Relaxed structures from a DFT study of Cd on Zr's site in ZrO2 (P21/c)

They can include metastable forms and reference structures, such as a clean host or a free molecule. Learned potentials proposed many of the starting structures, and made any amorphous part.

A periodic cell (CdO48Zr23, charge -2), relaxed in r2SCAN:
72
Lattice="6.0144 -5.2253 -5.2696 6.0144 5.2253 -5.2696 3.4302 0 10.5104" pbc="T T T"
O 8.5 0.848 -7.074
Zr 10.286 -0.206 -6.818
Zr 7.359 -2.847 -6.36
Zr 7.335 2.406 -6.372
O 9.092 -1.722 -6.122
O 10.939 1.242 -5.363
O 6.188 3.878 -5.26
O 6.262 -1.255 -5.157
O 11.424 -1.27 -5.152
O 8.106 -3.364 -4.493
O 8.091 1.753 -4.455
Zr 9.804 -2.392 -4.193
Zr 9.854 2.832 -4.164
Zr 6.915 0.222 -3.754
Zr 12.059 0.218 -3.745
O 8.67 -0.83 -3.461
O 5.335 1.305 -2.773
O 5.226 -3.822 -2.668
O 10.486 1.35 -2.745
O 5.862 -1.34 -2.531
O 10.971 -1.333 -2.519
O 5.732 3.781 -2.484
O 2.531 0.859 -1.831
O 7.667 0.876 -1.822
O 12.804 0.861 -1.825
O 7.718 -4.326 -1.66
Zr 14.564 -0.211 -1.554
Zr 4.26 -0.239 -1.547
Zr 9.399 -0.214 -1.535
Zr 6.486 -2.859 -1.118
Zr 6.467 2.385 -1.113
O 3.075 -1.756 -0.834
O 8.221 -1.723 -0.819
O 8.214 3.465 -0.824
O 4.91 1.259 -0.133
O 10.055 1.272 -0.123
O 5.402 -1.265 0.098
O 10.546 -1.262 0.105
O 7.232 1.742 0.823
O 12.377 1.756 0.809
O 7.212 -3.44 0.868
Zr 8.971 -2.393 1.091
Zr 8.966 2.835 1.084
Cd 0.913 0.16 1.513
Zr 6.048 0.213 1.522
Zr 11.207 0.226 1.516
O 7.803 -0.851 1.795
O 12.927 -0.859 1.763
O 7.789 4.362 1.789
O 2.785 -0.912 1.854
O 9.652 -3.896 2.462
O 4.495 1.354 2.502
O 9.617 1.355 2.499
O 10.107 -1.35 2.727
O 10.13 3.882 2.693
O 5.061 -1.35 2.753
O 6.815 0.882 3.437
Zr 3.378 -0.223 3.722
Zr 8.541 -0.227 3.724
Zr 5.619 2.397 4.142
Zr 5.634 -2.829 4.153
O 7.348 -1.723 4.433
O 7.309 3.51 4.418
O 9.106 -3.878 5.011
O 4.069 1.28 5.143
O 9.194 1.252 5.123
O 4.527 -1.266 5.36
O 6.392 1.733 6.056
Zr 8.114 2.847 6.335
Zr 8.155 -2.435 6.355
Zr 5.212 0.212 6.763
O 6.943 -0.892 7.051

A periodic cell (CdO48Zr23), relaxed in r2SCAN:
72
Lattice="6.0144 -5.2253 -5.2696 6.0144 5.2253 -5.2696 3.4302 0 10.5104" pbc="T T T"
O 8.464 0.779 -7.051
Zr 10.228 -0.246 -6.778
Zr 7.33 2.388 -6.399
O 8.999 -1.894 -5.93
O 10.928 1.254 -5.397
O 6.162 3.827 -5.302
O 6.311 -1.304 -5.171
O 11.378 -1.276 -5.13
O 8.066 1.795 -4.461
Zr 9.835 2.82 -4.21
Zr 4.733 -2.433 -4.146
Zr 9.879 -2.363 -4.066
Zr 6.91 0.232 -3.772
Zr 12.079 0.242 -3.785
O 8.702 -0.771 -3.509
O 7.934 -3.219 -3.103
O 5.319 1.316 -2.761
O 10.524 1.359 -2.774
O 5.232 -3.869 -2.662
O 5.81 -1.291 -2.564
O 10.975 -1.335 -2.528
O 5.715 3.805 -2.469
O 7.937 -4.119 -1.897
O 7.677 0.929 -1.865
O 12.882 0.92 -1.91
O 2.458 0.852 -1.772
Zr 4.216 -0.209 -1.551
Zr 9.392 -0.177 -1.558
Zr 14.571 -0.238 -1.59
Zr 6.443 -2.78 -1.21
Zr 6.455 2.387 -1.127
O 3.073 -1.785 -0.874
O 8.175 -1.648 -0.844
O 8.178 3.578 -0.849
O 10.08 1.284 -0.155
O 4.87 1.275 -0.105
O 5.407 -1.276 0.052
O 10.527 -1.268 0.077
O 7.28 -3.566 0.649
O 7.257 1.716 0.762
O 12.44 1.682 0.779
Zr 8.942 -2.398 1.002
Zr 8.968 2.836 1.05
Cd 0.878 0.047 1.424
Zr 6.071 0.207 1.479
Zr 11.207 0.213 1.491
O 7.764 -0.917 1.795
O 2.832 -0.818 1.781
O 7.759 4.304 1.809
O 12.864 -0.952 1.86
O 9.618 -3.89 2.406
O 4.55 1.342 2.506
O 9.626 1.343 2.463
O 5.078 -1.359 2.738
O 10.074 -1.35 2.665
O 10.117 3.876 2.666
O 6.845 0.896 3.406
Zr 3.522 -0.288 3.686
Zr 8.521 -0.221 3.709
Zr 10.681 -2.777 3.984
Zr 5.676 -2.855 4.141
Zr 5.64 2.394 4.153
O 7.383 -1.739 4.454
O 7.269 3.57 4.464
O 9.277 -3.892 5.032
O 4.089 1.24 5.106
O 9.184 1.221 5.122
O 4.562 -1.301 5.34
O 6.391 1.714 6.055
Zr 8.095 2.831 6.345
Zr 5.202 0.193 6.751
O 6.92 -0.898 7.049

A periodic cell (CdO48Zr23, charge +2), relaxed in r2SCAN:
72
Lattice="6.0144 -5.2253 -5.2696 6.0144 5.2253 -5.2696 3.4302 0 10.5104" pbc="T T T"
O 8.491 0.813 -7.069
Zr 10.221 -0.257 -6.789
Zr 7.317 2.381 -6.395
O 9.008 -1.852 -5.912
O 10.865 1.263 -5.334
O 6.149 3.8 -5.296
O 6.3 -1.312 -5.163
O 11.43 -1.25 -5.164
O 8.072 1.722 -4.434
Zr 10.016 -2.371 -4.134
Zr 9.774 2.833 -4.146
Zr 6.865 0.199 -3.76
Zr 12.095 0.247 -3.766
O 8.021 -3.212 -3.389
O 8.647 -0.926 -3.43
O 5.331 1.293 -2.763
O 10.509 1.342 -2.746
O 5.303 -3.889 -2.621
O 5.794 -1.321 -2.542
O 10.998 -1.32 -2.544
O 5.707 3.792 -2.485
O 8.064 -3.677 -2.081
O 12.922 0.98 -1.955
O 7.708 0.903 -1.864
O 2.476 0.879 -1.772
Zr 14.572 -0.243 -1.582
Zr 4.192 -0.203 -1.544
Zr 9.427 -0.18 -1.539
Zr 6.489 2.391 -1.155
Zr 6.283 -2.769 -1.093
O 3.038 -1.756 -0.803
O 8.105 -1.642 -0.831
O 8.171 3.624 -0.849
O 4.899 1.285 -0.123
O 10.095 1.281 -0.142
O 5.359 -1.276 0.094
O 10.487 -1.289 0.07
O 7.33 -3.671 0.529
O 7.277 1.703 0.734
O 12.472 1.641 0.759
Zr 8.957 -2.444 1.014
Zr 8.977 2.833 1.062
Cd 0.816 0.043 1.419
Zr 6.098 0.213 1.482
Zr 11.206 0.206 1.496
O 7.734 -0.987 1.785
O 2.741 -0.788 1.846
O 7.747 4.272 1.838
O 12.839 -0.988 1.886
O 9.632 -3.899 2.41
O 4.581 1.346 2.486
O 9.628 1.332 2.467
O 5.028 -1.351 2.749
O 10.068 -1.354 2.672
O 10.119 3.874 2.674
O 6.873 0.913 3.375
Zr 3.532 -0.255 3.697
Zr 8.53 -0.22 3.713
Zr 10.692 -2.773 3.996
Zr 5.662 2.396 4.146
Zr 5.68 -2.851 4.152
O 7.363 -1.706 4.48
O 7.237 3.612 4.495
O 9.295 -3.898 5.046
O 9.187 1.206 5.124
O 4.077 1.253 5.087
O 4.551 -1.29 5.337
O 6.398 1.678 6.029
Zr 8.086 2.815 6.348
Zr 8.155 -2.442 6.365
Zr 5.204 0.182 6.754
O 6.898 -0.938 7.084

A periodic cell (CdO48Zr23, charge -1, atomic moments summing to 0.9 μB), relaxed in r2SCAN:
72
Lattice="6.0144 -5.2253 -5.2696 6.0144 5.2253 -5.2696 3.4302 0 10.5104" pbc="T T T"
O 8.512 0.857 -7.07
Zr 10.28 -0.219 -6.819
Zr 7.354 -2.842 -6.354
Zr 7.334 2.406 -6.38
O 9.091 -1.73 -6.119
O 10.924 1.255 -5.366
O 11.42 -1.267 -5.157
O 6.252 -1.246 -5.162
O 6.201 3.907 -5.233
O 8.086 -3.356 -4.466
O 8.076 1.782 -4.438
Zr 9.799 -2.393 -4.19
Zr 9.847 2.801 -4.188
Zr 6.912 0.221 -3.752
Zr 12.059 0.2 -3.747
O 8.674 -0.816 -3.474
O 5.331 1.304 -2.768
O 10.486 1.349 -2.753
O 5.273 -3.84 -2.682
O 5.852 -1.34 -2.538
O 10.976 -1.333 -2.525
O 5.742 3.783 -2.487
O 2.524 0.859 -1.819
O 7.66 0.866 -1.816
O 12.81 0.869 -1.842
O 7.68 -4.374 -1.632
Zr 14.57 -0.197 -1.554
Zr 4.253 -0.228 -1.549
Zr 9.395 -0.216 -1.541
Zr 6.463 -2.823 -1.121
Zr 6.47 2.382 -1.112
O 3.073 -1.754 -0.827
O 8.225 -1.745 -0.84
O 8.231 3.453 -0.841
O 4.907 1.256 -0.124
O 10.059 1.268 -0.126
O 5.402 -1.274 0.097
O 10.547 -1.264 0.101
O 7.226 -3.465 0.824
O 7.231 1.746 0.826
O 12.385 1.748 0.804
Zr 8.983 -2.39 1.087
Zr 8.966 2.831 1.083
Cd 0.939 0.143 1.542
Zr 6.046 0.221 1.521
Zr 11.208 0.222 1.518
O 2.809 -0.855 1.846
O 7.788 -0.868 1.787
O 12.927 -0.862 1.771
O 7.794 4.367 1.781
O 9.652 -3.889 2.465
O 4.483 1.353 2.514
O 9.62 1.352 2.499
O 5.021 -1.35 2.745
O 10.105 -1.345 2.725
O 10.128 3.883 2.7
O 6.807 0.878 3.435
Zr 8.538 -0.222 3.72
Zr 3.412 -0.228 3.757
Zr 5.626 2.404 4.141
Zr 5.636 -2.839 4.155
O 7.341 -1.722 4.426
O 7.329 3.51 4.417
O 9.112 -3.879 5.023
O 4.067 1.275 5.14
O 9.197 1.265 5.123
O 4.536 -1.266 5.361
O 6.388 1.739 6.059
Zr 8.148 -2.429 6.342
Zr 8.11 2.843 6.347
Zr 5.215 0.215 6.772
O 6.937 -0.891 7.054

A periodic cell (CdO48Zr23, charge +1, atomic moments summing to 0.9 μB), relaxed in r2SCAN:
72
Lattice="6.0144 -5.2253 -5.2696 6.0144 5.2253 -5.2696 3.4302 0 10.5104" pbc="T T T"
O 8.409 0.759 -6.981
Zr 10.179 -0.242 -6.772
Zr 7.316 2.427 -6.356
O 9.007 -1.868 -5.92
O 10.916 1.252 -5.338
O 6.273 -1.279 -5.154
O 6.191 3.885 -5.212
O 11.404 -1.244 -5.116
O 8.061 1.853 -4.351
Zr 9.902 2.706 -4.238
Zr 9.984 -2.333 -4.127
Cd 6.667 -5.053 -3.665
Zr 6.903 0.203 -3.735
Zr 12.124 0.24 -3.713
O 8.622 -0.982 -3.428
O 5.34 1.293 -2.756
O 10.519 1.329 -2.75
O 5.108 -3.808 -2.612
O 5.833 -1.322 -2.532
O 11.006 -1.307 -2.519
O 5.677 3.789 -2.441
O 7.764 -4.17 -1.948
O 2.487 0.939 -1.838
O 7.694 0.877 -1.846
O 12.87 0.944 -1.834
Zr 4.186 -0.198 -1.501
Zr 9.397 -0.213 -1.529
Zr 14.585 -0.204 -1.53
Zr 6.459 -2.816 -1.152
Zr 6.515 2.379 -1.145
O 3.105 -1.85 -0.878
O 8.205 3.569 -0.94
O 8.178 -1.675 -0.796
O 4.974 1.318 -0.122
O 10.054 1.303 -0.142
O 5.382 -1.255 0.106
O 10.524 -1.24 0.105
O 2.904 0.444 0.559
O 7.247 -3.507 0.743
O 12.374 1.749 0.81
O 7.269 1.754 0.786
Zr 8.927 -2.364 1.057
Zr 8.984 2.846 1.076
O 2.866 -0.545 1.497
Zr 6.068 0.231 1.508
Zr 11.191 0.244 1.517
O 7.723 -0.897 1.84
O 7.802 4.348 1.822
O 12.86 -0.913 1.861
O 9.607 -3.865 2.451
O 4.51 1.39 2.52
O 9.608 1.377 2.493
O 4.827 -1.327 2.718
O 10.049 -1.321 2.698
O 10.132 3.904 2.723
O 6.806 0.906 3.425
Zr 8.504 -0.188 3.747
Zr 3.382 -0.088 3.774
Zr 10.675 -2.751 4.01
Zr 5.607 -2.799 4.154
Zr 5.649 2.433 4.169
O 7.315 -1.685 4.475
O 7.304 3.565 4.469
O 9.294 -3.856 5.093
O 4.046 1.307 5.138
O 9.191 1.249 5.152
O 4.517 -1.23 5.366
O 6.381 1.734 6.047
Zr 8.098 -2.381 6.391
Zr 8.1 2.823 6.368
Zr 5.193 0.228 6.777
O 6.916 -0.854 7.089

A periodic cell (CdO96Zr47, charge -2), relaxed in r2SCAN:
144
Lattice="-4.2916 10.4506 -5.2504 -4.2916 -10.4506 -5.2504 -6.8758 0 10.5295" pbc="T T T"
Cd -7.673 0.155 -8.99
O -8.871 -1.448 -7.713
O -6.926 -4.362 -7.062
O -6.897 0.883 -6.887
Zr -10.326 -0.212 -6.778
Zr -8.118 -2.848 -6.352
Zr -8.112 2.364 -6.351
O -6.379 -1.772 -6.062
O -6.378 3.496 -6.057
O -4.628 -9.106 -5.471
O -4.531 -3.954 -5.366
O -4.513 1.275 -5.35
O -4.54 6.465 -5.369
O -9.693 1.254 -5.314
O -9.2 -1.274 -5.111
O -7.362 -3.492 -4.408
O -7.391 1.786 -4.362
O -7.367 6.965 -4.429
Zr -5.628 -2.397 -4.151
Zr -5.625 8.064 -4.154
Zr -5.586 -7.665 -4.138
Zr -10.774 -2.397 -4.139
Zr -5.629 2.827 -4.147
Zr -8.527 -5.025 -3.715
Zr -3.385 -5.007 -3.728
Zr -8.546 0.221 -3.709
Zr -3.392 0.219 -3.73
Zr -8.537 5.442 -3.724
Zr -3.387 5.44 -3.735
O -6.798 -6.114 -3.435
O -11.948 -0.872 -3.428
O -6.809 -0.865 -3.444
O -6.803 4.364 -3.438
O -4.969 6.524 -2.752
O -10.108 -3.888 -2.732
O -4.969 -3.885 -2.74
O -10.122 1.344 -2.708
O -4.979 1.336 -2.737
O -5.087 -9.048 -2.642
O -4.449 -6.559 -2.513
O -9.633 -1.353 -2.492
O -4.49 -1.349 -2.514
O -9.623 3.876 -2.503
O -4.483 3.864 -2.509
O -7.787 -4.374 -1.79
O -2.637 -4.349 -1.804
O -7.802 0.848 -1.772
O -12.938 0.853 -1.789
O -2.656 0.865 -1.814
O -7.79 6.088 -1.792
Zr -6.044 -5.462 -1.525
Zr -11.211 -0.231 -1.495
Zr -6.055 -0.222 -1.519
Zr -6.052 5.002 -1.523
Zr -8.969 -2.846 -1.091
Zr -3.827 -2.834 -1.1
Zr -8.976 2.39 -1.08
Zr -3.814 2.389 -1.094
Zr -8.961 7.621 -1.085
O -7.231 -6.982 -0.812
O -12.381 -1.763 -0.807
O -7.233 -1.76 -0.82
O -2.147 -1.714 -0.82
O -7.234 3.469 -0.817
O -2.11 3.503 -0.815
O -7.241 8.704 -0.798
O -10.523 -3.984 -0.106
O -5.404 -3.964 -0.11
O -10.542 1.258 -0.09
O -5.403 1.264 -0.111
O -10.542 6.495 -0.094
O -5.395 6.485 -0.108
O -10.055 -6.506 0.134
O -4.917 -6.492 0.122
O -10.047 -1.278 0.129
O -4.924 -1.269 0.12
O -10.044 3.961 0.126
O -4.915 3.955 0.12
O -8.217 -8.703 0.838
O -13.374 -3.49 0.838
O -8.22 -3.481 0.838
O -8.221 1.743 0.841
O -3.084 1.752 0.831
O -13.368 1.874 0.812
O -8.217 6.962 0.839
Zr -6.478 -7.624 1.117
Zr -11.624 -2.396 1.135
Zr -6.484 -2.399 1.112
Zr -11.664 2.824 1.108
Zr -6.485 2.827 1.109
Zr -9.398 -5.018 1.544
Zr -4.249 0.217 1.53
Zr -9.405 5.439 1.55
Zr -9.41 0.21 1.552
O -7.652 -6.084 1.805
O -7.651 -0.86 1.808
O -2.537 -0.868 1.805
O -12.793 4.403 1.817
O -7.662 4.353 1.814
O -12.665 -0.907 1.872
O -10.97 -3.891 2.536
O -5.815 -3.881 2.52
O -10.961 1.35 2.543
O -5.831 1.345 2.518
O -10.971 6.581 2.537
O -5.341 -1.353 2.748
O -10.482 9.11 2.732
O -10.49 -6.574 2.762
O -10.398 -1.357 2.782
O -10.487 3.886 2.772
O -5.339 3.872 2.751
O -8.637 -4.353 3.459
O -3.53 0.839 3.47
O -8.634 0.871 3.466
O -8.647 6.08 3.466
Zr -6.901 -5.442 3.74
Zr -12.088 -0.225 3.748
Zr -6.908 -0.222 3.738
Zr -6.916 5.001 3.74
Zr -12.069 -5.455 3.757
Zr -12.071 4.999 3.754
Zr -9.825 -8.074 4.193
Zr -9.825 -2.833 4.172
Zr -9.833 2.39 4.173
Zr -4.673 2.385 4.159
Zr -9.847 7.632 4.178
O -8.07 -6.957 4.409
O -8.079 -1.748 4.449
O -8.088 3.474 4.449
O -6.246 1.264 5.144
O -10.998 9.093 5.29
O -10.928 -6.475 5.385
O -10.93 -1.27 5.393
O -5.76 -1.268 5.373
O -10.912 3.946 5.395
O -9.079 -3.47 6.099
O -9.066 1.736 6.095
Zr -7.34 -2.388 6.371
Zr -7.337 2.827 6.377
Zr -5.103 0.214 6.786
O -8.532 -0.87 7.074
O -8.526 4.345 7.082
O -6.67 1.332 7.753
Zr -7.775 -0.214 9.006

A periodic cell (CdO96Zr47), relaxed in r2SCAN:
144
Lattice="-4.2916 10.4506 -5.2504 -4.2916 -10.4506 -5.2504 -6.8758 0 10.5295" pbc="T T T"
Cd -7.7 0.058 -9.062
O -8.864 -1.427 -7.72
O -6.929 -4.333 -7.064
O -6.666 1.11 -7.129
Zr -10.342 -0.204 -6.773
Zr -8.139 -2.827 -6.356
Zr -8.14 2.462 -6.396
O -6.415 -1.65 -6.073
O -6.416 3.571 -6.028
O -4.459 -9.109 -5.436
O -4.541 -3.961 -5.365
O -4.501 1.234 -5.355
O -4.545 6.458 -5.361
O -9.692 1.28 -5.326
O -9.21 -1.26 -5.114
O -7.315 1.663 -4.536
O -7.353 -3.483 -4.44
O -7.376 6.937 -4.432
Zr -5.636 2.82 -4.162
Zr -5.591 -7.65 -4.124
Zr -10.783 -2.377 -4.135
Zr -5.641 -2.379 -4.148
Zr -5.654 8.051 -4.149
Zr -8.536 -5.007 -3.729
Zr -3.392 -4.988 -3.727
Zr -8.549 0.227 -3.723
Zr -3.392 0.214 -3.716
Zr -8.554 5.432 -3.701
Zr -3.405 5.439 -3.739
O -6.817 -6.115 -3.439
O -6.831 -0.886 -3.417
O -11.964 -0.85 -3.409
O -6.848 4.295 -3.404
O -10.119 -3.88 -2.737
O -4.982 -3.854 -2.738
O -10.129 1.339 -2.698
O -4.966 1.342 -2.736
O -4.982 6.526 -2.747
O -5.033 -9.052 -2.64
O -4.498 -6.495 -2.513
O -9.646 -1.339 -2.492
O -4.496 -1.329 -2.515
O -9.661 3.866 -2.467
O -4.481 3.873 -2.512
O -7.799 -4.345 -1.81
O -2.643 -4.328 -1.818
O -7.783 0.899 -1.816
O -2.623 0.885 -1.819
O -7.789 6.093 -1.798
O -12.997 0.859 -1.7
Zr -6.082 -5.431 -1.52
Zr -11.23 -0.213 -1.483
Zr -6.064 -0.217 -1.513
Zr -6.056 4.993 -1.519
Zr -8.979 -2.819 -1.097
Zr -3.845 -2.827 -1.098
Zr -8.981 2.383 -1.066
Zr -3.808 2.395 -1.099
Zr -8.971 7.607 -1.086
O -7.256 -6.946 -0.776
O -12.385 -1.77 -0.814
O -7.248 -1.74 -0.798
O -2.168 -1.705 -0.814
O -7.26 3.488 -0.788
O -2.073 3.49 -0.815
O -7.256 8.715 -0.789
O -12.46 3.347 -0.627
O -10.532 -3.962 -0.111
O -5.416 -3.966 -0.096
O -5.386 1.274 -0.11
O -10.548 6.469 -0.088
O -5.4 6.497 -0.11
O -10.588 1.274 -0.047
O -10.061 -6.487 0.125
O -4.914 -6.505 0.125
O -10.054 -1.269 0.127
O -4.928 -1.27 0.123
O -4.913 3.957 0.115
O -10.086 3.942 0.174
O -8.215 -3.5 0.845
O -8.216 1.729 0.834
O -3.044 1.73 0.814
O -8.226 6.976 0.847
O -8.226 -8.71 0.853
O -13.394 -3.462 0.851
Zr -6.491 -7.638 1.124
Zr -11.639 -2.404 1.114
Zr -6.478 -2.411 1.123
Zr -6.48 2.831 1.112
Zr -11.588 2.852 1.256
Zr -9.398 -5.006 1.531
Zr -9.375 0.198 1.542
Zr -4.246 0.219 1.528
Zr -9.389 5.459 1.557
O -7.644 -0.874 1.816
O -2.539 -0.875 1.817
O -12.627 -0.824 1.83
O -12.77 4.447 1.798
O -7.667 4.353 1.817
O -7.714 -6.163 1.903
O -13.521 2.013 2.212
O -10.963 -3.891 2.53
O -5.854 -3.92 2.546
O -5.827 1.339 2.515
O -10.965 6.585 2.542
O -10.902 1.337 2.566
O -10.527 -6.564 2.727
O -5.332 -1.37 2.748
O -5.338 3.877 2.744
O -10.486 9.114 2.73
O -10.391 -1.375 2.787
O -10.493 3.877 2.781
O -8.67 -4.431 3.506
O -8.625 0.848 3.48
O -3.518 0.868 3.46
O -8.653 6.071 3.474
Zr -11.941 -0.292 3.737
Zr -6.896 -0.228 3.74
Zr -6.906 5.014 3.732
Zr -6.95 -5.503 3.798
Zr -12.104 -5.424 3.754
Zr -12.087 5.031 3.764
Zr -9.931 -8.004 4.047
Zr -9.8 -2.864 4.186
Zr -9.813 2.375 4.194
Zr -4.681 2.391 4.16
Zr -9.849 7.626 4.173
O -8.064 -1.778 4.44
O -8.088 3.473 4.437
O -6.245 1.266 5.138
O -11.028 9.061 5.264
O -10.889 -6.505 5.392
O -10.904 -1.302 5.393
O -5.762 -1.269 5.379
O -10.926 3.928 5.392
O -9.084 -3.462 6.104
O -9.07 1.735 6.094
Zr -7.361 2.839 6.339
Zr -7.336 -2.395 6.372
Zr -5.114 0.207 6.788
O -8.53 -0.878 7.083
O -8.538 4.365 7.072
O -6.696 1.347 7.727
Zr -7.781 -0.237 8.995

A periodic cell (CdO96Zr47, charge -1, atomic moments summing to 0.9 μB), relaxed in r2SCAN:
144
Lattice="-4.2916 10.4506 -5.2504 -4.2916 -10.4506 -5.2504 -6.8758 0 10.5295" pbc="T T T"
Cd -7.66 0.137 -8.944
O -8.866 -1.447 -7.704
O -6.929 -4.36 -7.058
O -6.933 0.84 -6.852
Zr -10.334 -0.219 -6.766
Zr -8.178 2.438 -6.351
Zr -8.113 -2.848 -6.348
O -6.363 -1.764 -6.064
O -6.38 3.48 -6.094
O -4.627 -9.1 -5.459
O -4.529 -3.949 -5.363
O -4.513 1.264 -5.362
O -4.534 6.471 -5.366
O -9.705 1.268 -5.312
O -9.208 -1.27 -5.108
O -7.336 1.705 -4.482
O -7.367 -3.479 -4.404
O -7.365 6.963 -4.424
Zr -5.591 -7.652 -4.154
Zr -5.608 2.827 -4.167
Zr -10.781 -2.396 -4.134
Zr -5.63 -2.397 -4.146
Zr -5.624 8.065 -4.147
Zr -8.536 -5.019 -3.718
Zr -3.385 -4.997 -3.731
Zr -8.557 0.205 -3.712
Zr -3.38 0.224 -3.72
Zr -8.542 5.447 -3.719
Zr -3.386 5.441 -3.734
O -6.803 -6.094 -3.443
O -11.949 -0.864 -3.424
O -6.813 -0.868 -3.442
O -6.825 4.32 -3.447
O -4.972 6.517 -2.752
O -10.114 -3.88 -2.726
O -4.972 -3.873 -2.735
O -10.122 1.346 -2.707
O -4.977 1.344 -2.745
O -5.026 -9.046 -2.641
O -4.467 -6.536 -2.522
O -9.632 -1.342 -2.49
O -4.489 -1.342 -2.514
O -9.628 3.877 -2.506
O -4.481 3.866 -2.521
O -7.801 -4.371 -1.782
O -2.645 -4.353 -1.799
O -12.95 0.85 -1.77
O -7.786 0.881 -1.812
O -2.66 0.865 -1.806
O -7.788 6.085 -1.799
Zr -6.066 -5.439 -1.53
Zr -11.218 -0.221 -1.491
Zr -6.053 -0.214 -1.523
Zr -6.05 4.999 -1.528
Zr -8.973 -2.83 -1.085
Zr -3.823 -2.827 -1.096
Zr -8.979 2.4 -1.079
Zr -3.815 2.398 -1.095
Zr -8.966 7.62 -1.084
O -7.225 -6.983 -0.814
O -12.382 -1.76 -0.798
O -7.236 -1.749 -0.82
O -2.129 -1.724 -0.818
O -7.237 3.474 -0.813
O -2.108 3.506 -0.818
O -7.245 8.704 -0.799
O -10.538 -3.968 -0.098
O -5.403 -3.965 -0.103
O -10.544 1.263 -0.084
O -5.397 1.268 -0.111
O -10.546 6.495 -0.091
O -5.396 6.486 -0.11
O -10.055 -6.495 0.131
O -4.908 -6.499 0.115
O -10.054 -1.272 0.134
O -4.92 -1.266 0.121
O -10.042 3.964 0.125
O -4.916 3.959 0.116
O -8.229 -3.467 0.847
O -8.217 1.744 0.835
O -3.078 1.758 0.836
O -8.222 6.965 0.841
O -8.23 -8.69 0.851
O -13.382 -3.468 0.856
O -13.39 1.884 0.854
Zr -6.496 -7.626 1.125
Zr -11.627 -2.41 1.126
Zr -6.486 -2.393 1.114
Zr -11.666 2.822 1.116
Zr -6.485 2.83 1.109
Zr -9.399 -5.017 1.545
Zr -9.401 0.217 1.546
Zr -4.244 0.221 1.532
Zr -9.41 5.439 1.551
O -7.65 -6.069 1.801
O -7.649 -0.852 1.807
O -2.526 -0.859 1.81
O -12.783 4.428 1.801
O -7.662 4.36 1.816
O -12.656 -0.874 1.897
O -10.97 -3.886 2.539
O -5.819 -3.878 2.525
O -10.961 1.344 2.55
O -5.825 1.348 2.519
O -10.972 6.586 2.54
O -5.338 3.878 2.748
O -10.483 9.114 2.744
O -10.491 -6.573 2.762
O -10.397 -1.36 2.789
O -5.338 -1.35 2.751
O -10.488 3.886 2.77
O -8.645 -4.373 3.474
O -3.518 0.85 3.472
O -8.64 0.865 3.47
O -8.653 6.082 3.476
Zr -6.902 -5.446 3.748
Zr -6.906 -0.217 3.739
Zr -12.075 5.008 3.745
Zr -6.92 5.007 3.74
Zr -12.068 -5.449 3.757
Zr -11.996 -0.268 3.77
Zr -9.833 -8.071 4.203
Zr -9.806 -2.848 4.18
Zr -9.825 2.396 4.168
Zr -4.676 2.392 4.158
Zr -9.849 7.636 4.179
O -8.064 -6.977 4.41
O -8.07 -1.754 4.447
O -8.084 3.471 4.445
O -6.248 1.267 5.146
O -10.985 9.122 5.319
O -10.931 -6.463 5.385
O -10.909 -1.274 5.396
O -5.757 -1.265 5.379
O -10.924 3.946 5.389
O -9.083 -3.454 6.11
O -9.077 1.751 6.1
Zr -7.337 -2.383 6.379
Zr -7.335 2.828 6.378
Zr -5.11 0.217 6.794
O -8.523 -0.859 7.077
O -8.521 4.357 7.075
O -6.676 1.336 7.759
Zr -7.773 -0.203 9.017
